Relaxed structures: BaYAgS2Se

In BaYAgS2Se, every Ba atom was replaced by Sr or Pb. Each began in the structure of BaYAgS2Se, and the atoms and the lattice relaxed within its symmetry.

BaYAgS2Se (Cmcm), relaxed in HSE06:
{"group": "Cmcm", "cell": {"a": 4.147, "b": 14.006, "c": 10.629}, "sites": [["Ag", "4c", 0, 0.4712, 0.75], ["Ba", "4c", 0, 0.2406, 0.25], ["S", "8f", 0, 0.3715, 0.5547], ["Se", "4c", 0, 0.0858, 0.75], ["Y", "4a", 0, 0, 0]]}

BaYAgS2Se (Cmcm), relaxed in r2SCAN+rVV10+SOC:
{"group": "Cmcm", "cell": {"a": 4.137, "b": 13.874, "c": 10.542}, "sites": [["Ag", "4c", 0, 0.4679, 0.75], ["Ba", "4c", 0, 0.2425, 0.25], ["S", "8f", 0, 0.3688, 0.5525], ["Se", "4c", 0, 0.0837, 0.75], ["Y", "4a", 0, 0, 0]]}

BaYAgS2Se (Cmcm), relaxed in CAM-B3LYP:
{"group": "Cmcm", "cell": {"a": 4.177, "b": 14.132, "c": 10.75}, "sites": [["Ag", "4c", 0, 0.4709, 0.75], ["Ba", "4c", 0, 0.2416, 0.25], ["S", "8f", 0, 0.3726, 0.5551], ["Se", "4c", 0, 0.0849, 0.75], ["Y", "4a", 0, 0, 0]]}

SrYAgS2Se (Cmcm), unstable to distortion according to a learned potential, relaxed in PBEsol:
{"group": "Cmcm", "cell": {"a": 4.007, "b": 13.395, "c": 10.447}, "sites": [["Ag", "4c", 0, 0.4744, 0.75], ["S", "8f", 0, 0.3652, 0.56], ["Se", "4c", 0, 0.0966, 0.75], ["Sr", "4c", 0, 0.2341, 0.25], ["Y", "4a", 0, 0, 0]]}

SrYAgS2Se (Cmcm), unstable to distortion according to a learned potential, relaxed in r2SCAN:
{"group": "Cmcm", "cell": {"a": 4.059, "b": 13.578, "c": 10.621}, "sites": [["Ag", "4c", 0, 0.4748, 0.75], ["S", "8f", 0, 0.3668, 0.5605], ["Se", "4c", 0, 0.0962, 0.75], ["Sr", "4c", 0, 0.235, 0.25], ["Y", "4a", 0, 0, 0]]}

SrYAgS2Se (Cmcm), unstable to distortion according to a learned potential, relaxed in r2SCAN+rVV10+SOC:
{"group": "Cmcm", "cell": {"a": 4.044, "b": 13.47, "c": 10.532}, "sites": [["Ag", "4c", 0, 0.4732, 0.75], ["S", "8f", 0, 0.3649, 0.559], ["Se", "4c", 0, 0.0955, 0.75], ["Sr", "4c", 0, 0.2358, 0.25], ["Y", "4a", 0, 0, 0]]}

SrYAgS2Se (Cmcm), unstable to distortion according to a learned potential, relaxed in CAM-B3LYP:
{"group": "Cmcm", "cell": {"a": 4.074, "b": 13.7, "c": 10.782}, "sites": [["Ag", "4c", 0, 0.4779, 0.75], ["S", "8f", 0, 0.3697, 0.5628], ["Se", "4c", 0, 0.0983, 0.75], ["Sr", "4c", 0, 0.2337, 0.25], ["Y", "4a", 0, 0, 0]]}

PbYAgS2Se (Cmcm), unstable to distortion according to a learned potential, relaxed in PBEsol:
{"group": "Cmcm", "cell": {"a": 3.976, "b": 13.228, "c": 10.515}, "sites": [["Ag", "4c", 0, 0.4678, 0.75], ["Pb", "4c", 0, 0.2309, 0.25], ["S", "8f", 0, 0.3631, 0.5562], ["Se", "4c", 0, 0.0971, 0.75], ["Y", "4a", 0, 0, 0]]}

PbYAgS2Se (Cmcm), unstable to distortion according to a learned potential, relaxed in r2SCAN:
{"group": "Cmcm", "cell": {"a": 4.03, "b": 13.362, "c": 10.749}, "sites": [["Ag", "4c", 0, 0.4664, 0.75], ["Pb", "4c", 0, 0.2358, 0.25], ["S", "8f", 0, 0.3652, 0.5567], ["Se", "4c", 0, 0.0967, 0.75], ["Y", "4a", 0, 0, 0]]}

PbYAgS2Se (Cmcm), unstable to distortion according to a learned potential, relaxed in r2SCAN+rVV10+SOC:
{"group": "Cmcm", "cell": {"a": 4.012, "b": 13.227, "c": 10.673}, "sites": [["Ag", "4c", 0, 0.4631, 0.75], ["Pb", "4c", 0, 0.2373, 0.25], ["S", "8f", 0, 0.3632, 0.5543], ["Se", "4c", 0, 0.0955, 0.75], ["Y", "4a", 0, 0, 0]]}

PbYAgS2Se (Cmcm), unstable to distortion according to a learned potential, relaxed in CAM-B3LYP:
{"group": "Cmcm", "cell": {"a": 4.052, "b": 13.554, "c": 10.943}, "sites": [["Ag", "4c", 0, 0.4683, 0.75], ["Pb", "4c", 0, 0.24, 0.25], ["S", "8f", 0, 0.3693, 0.559], ["Se", "4c", 0, 0.0987, 0.75], ["Y", "4a", 0, 0, 0]]}

PbYAgS2Se (Cmcm), held on the lattice of BaYAgS2Se, relaxed in HSE06:
{"group": "Cmcm", "cell": {"a": 4.147, "b": 14.006, "c": 10.629}, "sites": [["Ag", "4c", 0, 0.4821, 0.75], ["Pb", "4c", 0, 0.2321, 0.25], ["S", "8f", 0, 0.3739, 0.563], ["Se", "4c", 0, 0.1031, 0.75], ["Y", "4a", 0, 0, 0]]}

PbYAgS2Se (Cmcm), held on the lattice of BaYAgS2Se, relaxed in PBEsol:
{"group": "Cmcm", "cell": {"a": 4.095, "b": 13.792, "c": 10.443}, "sites": [["Ag", "4c", 0, 0.4796, 0.75], ["Pb", "4c", 0, 0.2275, 0.25], ["S", "8f", 0, 0.3704, 0.5616], ["Se", "4c", 0, 0.1011, 0.75], ["Y", "4a", 0, 0, 0]]}

PbYAgS2Se (Cmcm), held on the lattice of BaYAgS2Se, relaxed in r2SCAN:
{"group": "Cmcm", "cell": {"a": 4.155, "b": 13.994, "c": 10.621}, "sites": [["Ag", "4c", 0, 0.4791, 0.75], ["Pb", "4c", 0, 0.234, 0.25], ["S", "8f", 0, 0.3724, 0.5616], ["Se", "4c", 0, 0.101, 0.75], ["Y", "4a", 0, 0, 0]]}

PbYAgS2Se (Cmcm), held on the lattice of BaYAgS2Se, relaxed in r2SCAN+rVV10+SOC:
{"group": "Cmcm", "cell": {"a": 4.137, "b": 13.873, "c": 10.541}, "sites": [["Ag", "4c", 0, 0.4755, 0.75], ["Pb", "4c", 0, 0.2365, 0.25], ["S", "8f", 0, 0.3704, 0.5589], ["Se", "4c", 0, 0.0997, 0.75], ["Y", "4a", 0, 0, 0]]}

PbYAgS2Se (Cmcm), held on the lattice of BaYAgS2Se, relaxed in CAM-B3LYP:
{"group": "Cmcm", "cell": {"a": 4.177, "b": 14.132, "c": 10.748}, "sites": [["Ag", "4c", 0, 0.4756, 0.75], ["Pb", "4c", 0, 0.2444, 0.25], ["S", "8f", 0, 0.3752, 0.5599], ["Se", "4c", 0, 0.1008, 0.75], ["Y", "4a", 0, 0, 0]]}
